Relaxed structures: KNaNiF4

Hydrostatic pressure was applied to KNaNiF4. The atoms and the lattice relaxed at each pressure.

KNaNiF4 (Fmm2), spin-polarized, unstable to distortion according to a learned potential, relaxed in PBE (VASP):
{"group": "Fmm2", "cell": {"a": 5.675, "b": 5.676, "c": 12.597}, "sites": [["F", "4a", 0, 0, 0.1566], ["F", "4a", 0, 0, 0.8364], ["F", "8b", 0.25, 0.25, 0.0062], ["K", "4a", 0, 0, 0.3534], ["Na", "4a", 0, 0, 0.6413], ["Ni", "4a", 0, 0, 0.9998]]}

KNaNiF4 (started in Fmm2), at 2.5 GPa, spin-polarized, relaxed in PBE (VASP):
{"group": "I4mm", "cell": {"a": 3.958, "c": 12.396}, "sites": [["F", "2a", 0, 0, 0.1578], ["F", "2a", 0, 0, 0.8336], ["F", "4b", 0, 0.5, 0.0065], ["K", "2a", 0, 0, 0.3537], ["Na", "2a", 0, 0, 0.6428], ["Ni", "2a", 0, 0, 0.9992]]}

KNaNiF4 (Fmm2), at 5 GPa, spin-polarized, relaxed in PBE (VASP):
{"group": "Fmm2", "cell": {"a": 5.532, "b": 5.533, "c": 12.24}, "sites": [["F", "4a", 0, 0, 0.1683], ["F", "4a", 0, 0, 0.8413], ["F", "8b", 0.25, 0.25, 0.493], ["K", "4a", 0, 0, 0.646], ["Na", "4a", 0, 0, 0.357], ["Ni", "4a", 0, 0, 0.0013]]}

KNaNiF4 (Fmm2), at 7.5 GPa, spin-polarized, relaxed in PBE (VASP):
{"group": "Fmm2", "cell": {"a": 5.476, "b": 5.477, "c": 12.108}, "sites": [["F", "4a", 0, 0, 0.1699], ["F", "4a", 0, 0, 0.8406], ["F", "8b", 0.25, 0.25, 0.4925], ["K", "4a", 0, 0, 0.6457], ["Na", "4a", 0, 0, 0.357], ["Ni", "4a", 0, 0, 0.0017]]}
